Relaxed structures: SrCaPb2Te4

In SrCaPb2Te4, one Pb atom in 8 (site 1 of 2) was replaced by Al, Sn or Bi. All runs used one cell of 32 atoms, in which the atoms and the lattice relaxed.

SrCaPb2Te4 (P2/m), relaxed in r2SCAN+rVV10:
{"group": "P2/m", "cell": {"a": 7.969, "b": 4.599, "c": 8.008, "beta": 109.34}, "sites": [["Ca", "1e", 0.5, 0.5, 0], ["Pb", "1f", 0, 0.5, 0.5], ["Pb", "1g", 0.5, 0, 0.5], ["Sr", "1a", 0, 0, 0], ["Te", "2m", 0.2573, 0, 0.7534], ["Te", "2n", 0.2565, 0.5, 0.2504]]}

Al substituting for Pb (site 1 of 2) in SrCaPb2Te4 (P2/m), 1 in 8, spin-polarized, relaxed in HSE06:
{"group": "C2/m", "cell": {"a": 15.919, "b": 18.384, "c": 9.232, "beta": 125.07}, "sites": [["Al", "2d", 0, 0.5, 0.5], ["Ca", "2a", 0, 0, 0], ["Ca", "2b", 0, 0.5, 0], ["Ca", "4g", 0, 0.2539, 0], ["Pb", "2c", 0, 0, 0.5], ["Pb", "4h", 0, 0.2516, 0.5], ["Pb", "8j", 0.2484, 0.3761, 0.5011], ["Sr", "8j", 0.2495, 0.125, 0.0003], ["Te", "4i", 0.2371, 0.5, 0.7343], ["Te", "4i", 0.2474, 0.5, 0.2514], ["Te", "8j", 0.0015, 0.382, 0.2607], ["Te", "8j", 0.0024, 0.1253, 0.2446], ["Te", "8j", 0.246, 0.2509, 0.2497]]}

Al substituting for Pb (site 1 of 2) in SrCaPb2Te4 (P2/m), 1 in 8, spin-polarized, relaxed in PBEsol (doubtful):
{"group": "C2/m", "cell": {"a": 15.713, "b": 18.13, "c": 9.128, "beta": 124.98}, "sites": [["Al", "2d", 0, 0.5, 0.5], ["Ca", "2a", 0, 0, 0], ["Ca", "2b", 0, 0.5, 0], ["Ca", "4g", 0, 0.2548, 0], ["Pb", "2c", 0, 0, 0.5], ["Pb", "4h", 0, 0.2516, 0.5], ["Pb", "8j", 0.2486, 0.3763, 0.5014], ["Sr", "8j", 0.249, 0.125, 0.9993], ["Te", "4i", 0.2397, 0.5, 0.738], ["Te", "4i", 0.2473, 0.5, 0.2513], ["Te", "8j", 0.0011, 0.3839, 0.2609], ["Te", "8j", 0.0026, 0.126, 0.2446], ["Te", "8j", 0.2456, 0.2508, 0.2495]]}

Al substituting for Pb (site 1 of 2) in SrCaPb2Te4 (P2/m), 1 in 8, spin-polarized, relaxed in r2SCAN:
{"group": "C2/m", "cell": {"a": 15.954, "b": 18.423, "c": 9.251, "beta": 125.09}, "sites": [["Al", "2d", 0, 0.5, 0.5], ["Ca", "2a", 0, 0, 0], ["Ca", "2b", 0, 0.5, 0], ["Ca", "4g", 0, 0.2535, 0], ["Pb", "2c", 0, 0, 0.5], ["Pb", "4h", 0, 0.2514, 0.5], ["Pb", "8j", 0.2487, 0.376, 0.5011], ["Sr", "8j", 0.2496, 0.125, 0.0003], ["Te", "4i", 0.2393, 0.5, 0.7366], ["Te", "4i", 0.2471, 0.5, 0.2507], ["Te", "8j", 0.0015, 0.3814, 0.2588], ["Te", "8j", 0.0022, 0.1253, 0.2441], ["Te", "8j", 0.2457, 0.2508, 0.249]]}

Al substituting for Pb (site 1 of 2) in SrCaPb2Te4 (P2/m), 1 in 8, spin-polarized, relaxed in r2SCAN+rVV10:
{"group": "C2/m", "cell": {"a": 15.85, "b": 18.304, "c": 9.197, "beta": 125.05}, "sites": [["Al", "2d", 0, 0.5, 0.5], ["Ca", "2a", 0, 0, 0], ["Ca", "2b", 0, 0.5, 0], ["Ca", "4g", 0, 0.2541, 0], ["Pb", "2c", 0, 0, 0.5], ["Pb", "4h", 0, 0.2511, 0.5], ["Pb", "8j", 0.2487, 0.376, 0.5011], ["Sr", "8j", 0.2495, 0.125, 0.0002], ["Te", "4i", 0.2397, 0.5, 0.737], ["Te", "4i", 0.2471, 0.5, 0.2507], ["Te", "8j", 0.0014, 0.3815, 0.259], ["Te", "8j", 0.0023, 0.1255, 0.2442], ["Te", "8j", 0.2457, 0.2509, 0.2492]]}

Sn substituting for Pb (site 1 of 2) in SrCaPb2Te4 (P2/m), 1 in 8, relaxed in HSE06:
{"group": "C2/m", "cell": {"a": 15.993, "b": 18.463, "c": 9.266, "beta": 125.14}, "sites": [["Ca", "2a", 0, 0, 0], ["Ca", "2b", 0, 0.5, 0], ["Ca", "4g", 0, 0.2508, 0], ["Pb", "2c", 0, 0, 0.5], ["Pb", "4h", 0, 0.2504, 0.5], ["Pb", "8j", 0.2497, 0.3753, 0.5003], ["Sn", "2d", 0, 0.5, 0.5], ["Sr", "8j", 0.2499, 0.125, 0], ["Te", "4i", 0.2473, 0.5, 0.2512], ["Te", "4i", 0.25, 0.5, 0.7464], ["Te", "8j", 0.002, 0.3765, 0.25], ["Te", "8j", 0.0022, 0.1251, 0.2468], ["Te", "8j", 0.247, 0.2502, 0.2508]]}

Sn substituting for Pb (site 1 of 2) in SrCaPb2Te4 (P2/m), 1 in 8, relaxed in PBEsol:
{"group": "C2/m", "cell": {"a": 15.789, "b": 18.226, "c": 9.16, "beta": 125.09}, "sites": [["Ca", "2a", 0, 0, 0], ["Ca", "2b", 0, 0.5, 0], ["Ca", "4g", 0, 0.251, 0], ["Pb", "2c", 0, 0, 0.5], ["Pb", "4h", 0, 0.2503, 0.5], ["Pb", "8j", 0.2497, 0.3753, 0.5003], ["Sn", "2d", 0, 0.5, 0.5], ["Sr", "8j", 0.2498, 0.125, 0.9999], ["Te", "4i", 0.247, 0.5, 0.2507], ["Te", "4i", 0.2497, 0, 0.253], ["Te", "8j", 0.0018, 0.3766, 0.2495], ["Te", "8j", 0.0022, 0.1252, 0.2463], ["Te", "8j", 0.2466, 0.2502, 0.2503]]}

Sn substituting for Pb (site 1 of 2) in SrCaPb2Te4 (P2/m), 1 in 8, relaxed in r2SCAN:
{"group": "C2/m", "cell": {"a": 16.023, "b": 18.496, "c": 9.284, "beta": 125.14}, "sites": [["Ca", "2a", 0, 0, 0], ["Ca", "2b", 0, 0.5, 0], ["Ca", "4g", 0, 0.2508, 0], ["Pb", "2c", 0, 0, 0.5], ["Pb", "4h", 0, 0.2504, 0.5], ["Pb", "8j", 0.2497, 0.3753, 0.5003], ["Sn", "2d", 0, 0.5, 0.5], ["Sr", "8j", 0.2499, 0.125, 0], ["Te", "4i", 0.247, 0.5, 0.2505], ["Te", "4i", 0.2496, 0, 0.2528], ["Te", "8j", 0.0018, 0.3765, 0.2492], ["Te", "8j", 0.002, 0.1251, 0.246], ["Te", "8j", 0.2466, 0.2502, 0.25]]}

Sn substituting for Pb (site 1 of 2) in SrCaPb2Te4 (P2/m), 1 in 8, relaxed in r2SCAN+rVV10:
{"group": "C2/m", "cell": {"a": 15.917, "b": 18.373, "c": 9.23, "beta": 125.11}, "sites": [["Ca", "2a", 0, 0, 0], ["Ca", "2b", 0, 0.5, 0], ["Ca", "4g", 0, 0.2509, 0], ["Pb", "2c", 0, 0, 0.5], ["Pb", "4h", 0, 0.2503, 0.5], ["Pb", "8j", 0.2497, 0.3752, 0.5003], ["Sn", "2d", 0, 0.5, 0.5], ["Sr", "8j", 0.2499, 0.125, 0], ["Te", "4i", 0.247, 0.5, 0.2505], ["Te", "4i", 0.2496, 0, 0.2528], ["Te", "8j", 0.0018, 0.3765, 0.2492], ["Te", "8j", 0.0021, 0.1251, 0.2461], ["Te", "8j", 0.2467, 0.2502, 0.2501]]}

Bi substituting for Pb (site 1 of 2) in SrCaPb2Te4 (P2/m), 1 in 8, spin-polarized, relaxed in HSE06:
{"group": "C2/m", "cell": {"a": 16.092, "b": 18.444, "c": 9.238, "beta": 124.73}, "sites": [["Bi", "2a", 0, 0, 0], ["Ca", "2c", 0, 0, 0.5], ["Ca", "2d", 0, 0.5, 0.5], ["Ca", "4h", 0, 0.2485, 0.5], ["Pb", "2b", 0, 0.5, 0], ["Pb", "4g", 0, 0.2521, 0], ["Pb", "8j", 0.2465, 0.3759, 0.4992], ["Sr", "8j", 0.2489, 0.1241, 0.0019], ["Te", "4i", 0.232, 0.5, 0.7254], ["Te", "4i", 0.2482, 0, 0.7451], ["Te", "8j", 0.0009, 0.3727, 0.2539], ["Te", "8j", 0.0045, 0.1205, 0.2524], ["Te", "8j", 0.246, 0.249, 0.7433]]}

Bi substituting for Pb (site 1 of 2) in SrCaPb2Te4 (P2/m), 1 in 8, spin-polarized, relaxed in PBEsol (doubtful):
{"group": "C2/m", "cell": {"a": 15.782, "b": 18.297, "c": 9.159, "beta": 124.94}, "sites": [["Bi", "2a", 0, 0, 0], ["Ca", "2c", 0, 0, 0.5], ["Ca", "2d", 0, 0.5, 0.5], ["Ca", "4h", 0, 0.2511, 0.5], ["Pb", "2b", 0, 0.5, 0], ["Pb", "4g", 0, 0.2502, 0], ["Pb", "8j", 0.2488, 0.3745, 0.4972], ["Sr", "8j", 0.2484, 0.1249, 0.9986], ["Te", "4i", 0.2471, 0, 0.7437], ["Te", "4i", 0.249, 0, 0.2548], ["Te", "8j", 0.0009, 0.3752, 0.2561], ["Te", "8j", 0.0041, 0.1234, 0.2583], ["Te", "8j", 0.2467, 0.2501, 0.7433]]}

Bi substituting for Pb (site 1 of 2) in SrCaPb2Te4 (P2/m), 1 in 8, spin-polarized, relaxed in r2SCAN:
{"group": "C2/m", "cell": {"a": 16.123, "b": 18.473, "c": 9.255, "beta": 124.71}, "sites": [["Bi", "2a", 0, 0, 0], ["Ca", "2c", 0, 0, 0.5], ["Ca", "2d", 0, 0.5, 0.5], ["Ca", "4h", 0, 0.2487, 0.5], ["Pb", "2b", 0, 0.5, 0], ["Pb", "4g", 0, 0.2521, 0], ["Pb", "8j", 0.2466, 0.3759, 0.4992], ["Sr", "8j", 0.2489, 0.1241, 0.002], ["Te", "4i", 0.2316, 0.5, 0.7253], ["Te", "4i", 0.2477, 0, 0.7451], ["Te", "8j", 0.0008, 0.3727, 0.2544], ["Te", "8j", 0.0043, 0.1207, 0.2534], ["Te", "8j", 0.2456, 0.249, 0.7432]]}

Bi substituting for Pb (site 1 of 2) in SrCaPb2Te4 (P2/m), 1 in 8, spin-polarized, relaxed in r2SCAN+rVV10:
{"group": "C2/m", "cell": {"a": 16.027, "b": 18.352, "c": 9.202, "beta": 124.76}, "sites": [["Bi", "2a", 0, 0, 0], ["Ca", "2c", 0, 0, 0.5], ["Ca", "2d", 0, 0.5, 0.5], ["Ca", "4h", 0, 0.2484, 0.5], ["Pb", "2b", 0, 0.5, 0], ["Pb", "4g", 0, 0.252, 0], ["Pb", "8j", 0.2464, 0.3758, 0.499], ["Sr", "8j", 0.2487, 0.124, 0.0019], ["Te", "4i", 0.2325, 0.5, 0.7262], ["Te", "4i", 0.2476, 0, 0.7449], ["Te", "8j", 0.0006, 0.3729, 0.2546], ["Te", "8j", 0.0044, 0.121, 0.2537], ["Te", "8j", 0.2458, 0.249, 0.7434]]}
